Trigonal Sc3B5N8 from first principles

This crystal was derived from Al3B5N8 (P3m1; itself made from BN by substitution) by replacing Al by Sc.

How was it computed?
Structure relaxed by PBE+D3(BJ) in a DFT program.

Computing times, on virtual CPUs of a shared Intel Xeon (Granite Rapids) server
Method | k-points | One run
PBE+D3(BJ) | 12×12×1 | 49 s on 1 CPU
r2SCAN+SOC | 12×12×1 | 11 min on 1 CPU
One run is the wall time to compute the 16-atom cell from scratch, at fixed geometry with those k-points, plus any analysis of its bands, orbitals and charges, which differs between methods.

A machine-learned potential finds that this structure, once disturbed, distorts and gains at least 513 meV per atom. The density of states is a broadened average over interpolated bands, and can be 20% or more from the value at the Fermi level itself.

What does the calculation predict?
Property | PBE+D3(BJ)
Formation energy (eV/atom) | −0.391
Volume per atom (Å³) | 10.45
Density of states within 0.4 eV of E_F (states/eV per atom) | 0.31

It has no band gap in PBE+D3(BJ), and the states at the Fermi level are mainly N p and Sc d.

Where are the atoms?
The crystal is trigonal (P3m1). Its primitive cell in POSCAR format:
Sc3B5N8
1.0
2.665 0 0
-1.3325 2.3079 0
0 0 27.197
B N Sc
5 8 3
Direct
0 0 0.0513
0 0 0.4299
0 0 0.3078
0 0 0.5519
0 0 0.9403
0.6667 0.3333 0.0533
0.3333 0.6667 0.2053
0.6667 0.3333 0.3089
0.3333 0.6667 0.4306
0.6667 0.3333 0.5523
0.3333 0.6667 0.7372
0.6667 0.3333 0.8441
0.3333 0.6667 0.9425
0 0 0.165
0 0 0.6857
0 0 0.7937